Ti2VCN2 (Imm2)

This crystal was built from Ti2HfCN2 (Imm2; itself made from TiN by substitution) by replacing Hf by V.

We optimised the atoms and lattice with plane-wave PBEsol in Quantum ESPRESSO, keeping the symmetry. For comparison we relaxed it with the machine-learned potential PET-MAD-S 1.6.

Computing times, on virtual CPUs of a shared server
Method | k-points | One run
PBEsol (Quantum ESPRESSO) | 11×11×11 | 2.4 min on 8 CPUs
r2SCAN (VASP) | 11×11×11 | not given
PET-MAD-S 1.6 | n/a | under 1 s on 1 CPU
One run is the wall time to compute the 6-atom cell from scratch, at fixed geometry with those k-points, plus any analysis of its bands, orbitals and charges, which differs between methods.

The density of states is a broadened average over interpolated bands, and can be 20% or more from the value at the Fermi level itself. The formation energy's elemental references include diamond-cubic C.

data_Ti2VCN2
_symmetry_space_group_name_H-M 'Imm2'
_symmetry_Int_Tables_number 44
_cell_length_a 2.955
_cell_length_b 4.187
_cell_length_c 8.889
_cell_angle_alpha 90
_cell_angle_beta 90
_cell_angle_gamma 90
loop_
_atom_site_label
_atom_site_fract_x
_atom_site_fract_y
_atom_site_fract_z
C1 0 0.5 0.3359
N1 0 0.5 0.0001
N2 0.5 0 0.1662
Ti1 0 0 0.3357
Ti2 0 0 0.6692
V1 0 0 0.993

At 0 K, PET-MAD-S 1.6 finds no imaginary vibration in a supercell of 48 atoms.

Property | PBEsol | PET-MAD-S 1.6
Formation energy (eV/atom) | −1.440 | −1.475
Volume per atom (Å³) | 9.17 | 9.44
Bulk modulus (GPa) | n/a | 266
Density of states at E_F (states/eV per atom) | 0.45 | n/a

It has no band gap in PBEsol, and the states at the Fermi level are mainly V d and Ti d.